Crystal record: HfZrSnTe6 (R-3)

HfZrSnTe6 was modelled from HfZrSnSe6 (R3; itself made from HfSe2 by substitution) by rearranging the Sn and Hf atoms into a pattern of space group R-3, then replacing Se by Te.

VASP relaxed the cell in r2SCAN+D3(BJ), with PBE PAW potentials (Zr_sv, Sn_d, Te, Hf_pv), a 450 eV cutoff, Gaussian smearing of 0.1 eV. A copy was also relaxed with rev-vdW-DF2 (VASP).

Computing times, on virtual CPUs of a shared Intel Xeon server
Method | k-points | One run
r2SCAN+D3(BJ) (VASP) | 5×5×5 | not given
r2SCAN+D3(BJ) (GPAW) | 5×5×5 | 67 min on 8 CPUs
rev-vdW-DF2 (VASP) | 5×5×5 | not given
One run is the wall time to compute the 18-atom cell from scratch, at fixed geometry with those k-points, plus any analysis of its bands, orbitals and charges, which differs between methods.

The density of states is a broadened average over interpolated bands, and can be 20% or more from the value at the Fermi level itself.

Property | r2SCAN+D3(BJ) | rev-vdW-DF2
Formation energy (eV/atom) | −0.691 | −0.567
Volume per atom (Å³) | 31.78 | 31.31
Density of states within 0.4 eV of E_F (states/eV per atom) | 0.38 | 0.48

It has no band gap in r2SCAN+D3(BJ), and the states at the Fermi level are mainly Te p.

The crystal is trigonal (R-3). Its primitive cell in POSCAR format:
HfZrSnTe6
1.0
-6.9973 0 0
-3.4986 6.0598 0
3.4986 2.0199 -13.4919
Te Zr Sn Hf
12 2 2 2
Direct
0.2461 0.2034 0.3685
0.249 0.7119 0.8726
0.7554 0.29 0.128
0.748 0.7889 0.6321
0.5719 0.5505 0.3685
0.5845 0.0391 0.8726
0.0826 0.6274 0.128
0.0952 0.116 0.6321
0.919 0.8776 0.3685
0.9116 0.3765 0.8726
0.418 0.9546 0.128
0.4209 0.4631 0.6321
0.3335 0.3332 0.0003
0.3335 0.8332 0.5003
0.667 0.1665 0.5006
0 0.5 0.5
0.6671 0.6665 0.0006
0 0 0